Relaxed structures: CaSb

In CaSb, one Sb atom in 16 (site 2 of 2) was replaced by P, Pb or Bi. All runs used one cell of 32 atoms, in which the atoms and the lattice relaxed.

CaSb (R3m), relaxed in r2SCAN:
{"group": "R3m", "cell": {"a": 4.885, "c": 19.215}, "sites": [["Ca", "3a", 0, 0, 0], ["Ca", "3a", 0, 0, 0.1781], ["Sb", "3a", 0, 0, 0.4282], ["Sb", "3a", 0, 0, 0.5825]]}

CaSb (R3m), relaxed in PBEsol:
{"group": "R3m", "cell": {"a": 4.83, "c": 18.907}, "sites": [["Ca", "3a", 0, 0, 0.1784], ["Ca", "3a", 0, 0, 0], ["Sb", "3a", 0, 0, 0.4269], ["Sb", "3a", 0, 0, 0.5836]]}

CaSb (R3m), relaxed in HSE06:
{"group": "R3m", "cell": {"a": 4.904, "c": 19.107}, "sites": [["Ca", "3a", 0, 0, 0.1782], ["Ca", "3a", 0, 0, 0.9997], ["Sb", "3a", 0, 0, 0.4285], ["Sb", "3a", 0, 0, 0.5825]]}

P substituting for Sb (site 2 of 2) in CaSb (R3m), 1 in 16, relaxed in r2SCAN:
{"group": "R3m", "cell": {"a": 9.716, "c": 38.15}, "sites": [["Ca", "3a", 0, 0, 0.4104], ["Ca", "3a", 0, 0, 0.4998], ["Ca", "3a", 0, 0, 0.9102], ["Ca", "3a", 0, 0, 0.9994], ["Ca", "9b", 0.0023, 0.5012, 0.4118], ["Ca", "9b", 0.009, 0.5045, 0.9095], ["Ca", "9b", 0.1687, 0.3374, 0.3328], ["Ca", "9b", 0.1771, 0.3541, 0.835], ["P", "3a", 0, 0, 0.2134], ["Sb", "3a", 0, 0, 0.2844], ["Sb", "3a", 0, 0, 0.7096], ["Sb", "3a", 0, 0, 0.7882], ["Sb", "9b", 0.0011, 0.5006, 0.2851], ["Sb", "9b", 0.0014, 0.5007, 0.7084], ["Sb", "9b", 0.167, 0.334, 0.541], ["Sb", "9b", 0.1677, 0.3355, 0.1193]]}

P substituting for Sb (site 2 of 2) in CaSb (R3m), 1 in 16, relaxed in PBEsol:
{"group": "R3m", "cell": {"a": 9.606, "c": 37.538}, "sites": [["Ca", "3a", 0, 0, 0.0003], ["Ca", "3a", 0, 0, 0.0901], ["Ca", "3a", 0, 0, 0.5008], ["Ca", "3a", 0, 0, 0.5902], ["Ca", "9b", 0.0049, 0.5024, 0.5004], ["Ca", "9b", 0.0241, 0.512, 0.9981], ["Ca", "9b", 0.1677, 0.3355, 0.4215], ["Ca", "9b", 0.1709, 0.3418, 0.924], ["P", "3a", 0, 0, 0.2865], ["Sb", "3a", 0, 0, 0.2145], ["Sb", "3a", 0, 0, 0.7102], ["Sb", "3a", 0, 0, 0.7903], ["Sb", "9b", 0.0013, 0.5006, 0.2932], ["Sb", "9b", 0.0034, 0.5017, 0.7136], ["Sb", "9b", 0.1672, 0.3343, 0.5478], ["Sb", "9b", 0.1675, 0.3351, 0.1257]]}

P substituting for Sb (site 2 of 2) in CaSb (R3m), 1 in 16, relaxed in HSE06:
{"group": "R3m", "cell": {"a": 9.752, "c": 37.953}, "sites": [["Ca", "3a", 0, 0, 0.0005], ["Ca", "3a", 0, 0, 0.0899], ["Ca", "3a", 0, 0, 0.5], ["Ca", "3a", 0, 0, 0.5897], ["Ca", "9b", 0.0046, 0.5023, 0.0003], ["Ca", "9b", 0.0209, 0.5104, 0.4982], ["Ca", "9b", 0.168, 0.336, 0.9216], ["Ca", "9b", 0.1711, 0.3422, 0.4238], ["P", "3a", 0, 0, 0.7865], ["Sb", "3a", 0, 0, 0.2118], ["Sb", "3a", 0, 0, 0.2902], ["Sb", "3a", 0, 0, 0.7157], ["Sb", "9b", 0.0008, 0.5004, 0.7923], ["Sb", "9b", 0.0023, 0.5012, 0.2142], ["Sb", "9b", 0.1672, 0.3343, 0.0484], ["Sb", "9b", 0.1674, 0.3348, 0.6249]]}

Pb substituting for Sb (site 2 of 2) in CaSb (R3m), 1 in 16, relaxed in r2SCAN:
{"group": "R3m", "cell": {"a": 9.772, "c": 38.53}, "sites": [["Ca", "3a", 0, 0, 0.0004], ["Ca", "3a", 0, 0, 0.4115], ["Ca", "3a", 0, 0, 0.5008], ["Ca", "3a", 0, 0, 0.9115], ["Ca", "9b", 0.0038, 0.5019, 0.9106], ["Ca", "9b", 0.0058, 0.5029, 0], ["Ca", "9b", 0.0068, 0.5034, 0.4998], ["Ca", "9b", 0.1668, 0.3337, 0.7441], ["Pb", "3a", 0, 0, 0.2048], ["Sb", "3a", 0, 0, 0.2855], ["Sb", "3a", 0, 0, 0.708], ["Sb", "3a", 0, 0, 0.7848], ["Sb", "9b", 0.0001, 0.5001, 0.2094], ["Sb", "9b", 0.0005, 0.5003, 0.2859], ["Sb", "9b", 0.003, 0.5015, 0.7865], ["Sb", "9b", 0.1669, 0.3339, 0.0426]]}

Pb substituting for Sb (site 2 of 2) in CaSb (R3m), 1 in 16, relaxed in PBEsol:
{"group": "R3m", "cell": {"a": 9.659, "c": 37.948}, "sites": [["Ca", "3a", 0, 0, 0.0883], ["Ca", "3a", 0, 0, 0.499], ["Ca", "3a", 0, 0, 0.5883], ["Ca", "3a", 0, 0, 0.9993], ["Ca", "9b", 0.0004, 0.5002, 0.5895], ["Ca", "9b", 0.1686, 0.3371, 0.4229], ["Ca", "9b", 0.1701, 0.3402, 0.3334], ["Ca", "9b", 0.1718, 0.3435, 0.8337], ["Pb", "3a", 0, 0, 0.7967], ["Sb", "3a", 0, 0, 0.2152], ["Sb", "3a", 0, 0, 0.2931], ["Sb", "3a", 0, 0, 0.7146], ["Sb", "9b", 0.001, 0.5005, 0.2911], ["Sb", "9b", 0.1668, 0.3336, 0.1242], ["Sb", "9b", 0.1673, 0.3346, 0.0466], ["Sb", "9b", 0.1691, 0.3382, 0.5457]]}

Pb substituting for Sb (site 2 of 2) in CaSb (R3m), 1 in 16, relaxed in HSE06:
{"group": "R3m", "cell": {"a": 9.79, "c": 38.491}, "sites": [["Ca", "3a", 0, 0, 0.0006], ["Ca", "3a", 0, 0, 0.4114], ["Ca", "3a", 0, 0, 0.5008], ["Ca", "3a", 0, 0, 0.9114], ["Ca", "9b", 0.0034, 0.5017, 0.9106], ["Ca", "9b", 0.0064, 0.5032, 0.0001], ["Ca", "9b", 0.0078, 0.5039, 0.4997], ["Ca", "9b", 0.1668, 0.3336, 0.744], ["Pb", "3a", 0, 0, 0.2047], ["Sb", "3a", 0, 0, 0.2852], ["Sb", "3a", 0, 0, 0.708], ["Sb", "3a", 0, 0, 0.7846], ["Sb", "9b", 0.0001, 0.5001, 0.2096], ["Sb", "9b", 0.0004, 0.5002, 0.2859], ["Sb", "9b", 0.003, 0.5015, 0.7865], ["Sb", "9b", 0.1669, 0.3338, 0.0428]]}

Bi substituting for Sb (site 2 of 2) in CaSb (R3m), 1 in 16, relaxed in r2SCAN:
{"group": "R3m", "cell": {"a": 9.779, "c": 38.484}, "sites": [["Bi", "3a", 0, 0, 0.2936], ["Ca", "3a", 0, 0, 0.0887], ["Ca", "3a", 0, 0, 0.4998], ["Ca", "3a", 0, 0, 0.5886], ["Ca", "3a", 0, 0, 0.9998], ["Ca", "9b", 0.0001, 0.5, 0.5888], ["Ca", "9b", 0.0007, 0.5003, 0.0893], ["Ca", "9b", 0.1676, 0.3352, 0.8333], ["Ca", "9b", 0.1703, 0.3406, 0.3338], ["Sb", "3a", 0, 0, 0.214], ["Sb", "3a", 0, 0, 0.7149], ["Sb", "3a", 0, 0, 0.7917], ["Sb", "9b", 0.0004, 0.5002, 0.791], ["Sb", "9b", 0.1667, 0.3334, 0.5472], ["Sb", "9b", 0.1668, 0.3336, 0.6242], ["Sb", "9b", 0.1672, 0.3343, 0.0472]]}

Bi substituting for Sb (site 2 of 2) in CaSb (R3m), 1 in 16, relaxed in PBEsol:
{"group": "R3m", "cell": {"a": 9.671, "c": 37.873}, "sites": [["Bi", "3a", 0, 0, 0.7055], ["Ca", "3a", 0, 0, 0.0004], ["Ca", "3a", 0, 0, 0.4113], ["Ca", "3a", 0, 0, 0.5003], ["Ca", "3a", 0, 0, 0.9112], ["Ca", "9b", 0.0025, 0.5012, 0.5001], ["Ca", "9b", 0.0085, 0.5043, 0.9995], ["Ca", "9b", 0.1667, 0.3333, 0.7444], ["Ca", "9b", 0.167, 0.3339, 0.2438], ["Sb", "3a", 0, 0, 0.2074], ["Sb", "3a", 0, 0, 0.2854], ["Sb", "3a", 0, 0, 0.7864], ["Sb", "9b", 0.0003, 0.5001, 0.7869], ["Sb", "9b", 0.0004, 0.5002, 0.7087], ["Sb", "9b", 0.0016, 0.5008, 0.2869], ["Sb", "9b", 0.167, 0.3339, 0.5418]]}

Bi substituting for Sb (site 2 of 2) in CaSb (R3m), 1 in 16, relaxed in HSE06:
{"group": "R3m", "cell": {"a": 9.816, "c": 38.299}, "sites": [["Bi", "3a", 0, 0, 0.2064], ["Ca", "3a", 0, 0, 0.0004], ["Ca", "3a", 0, 0, 0.4112], ["Ca", "3a", 0, 0, 0.5004], ["Ca", "3a", 0, 0, 0.9113], ["Ca", "9b", 0.0022, 0.5011, 0.0002], ["Ca", "9b", 0.0075, 0.5038, 0.4997], ["Ca", "9b", 0.1667, 0.3335, 0.2445], ["Ca", "9b", 0.167, 0.334, 0.744], ["Sb", "3a", 0, 0, 0.2857], ["Sb", "3a", 0, 0, 0.7083], ["Sb", "3a", 0, 0, 0.7849], ["Sb", "9b", 0.0001, 0.5001, 0.286], ["Sb", "9b", 0.0003, 0.5002, 0.2092], ["Sb", "9b", 0.0009, 0.5005, 0.786], ["Sb", "9b", 0.1669, 0.3337, 0.0424]]}
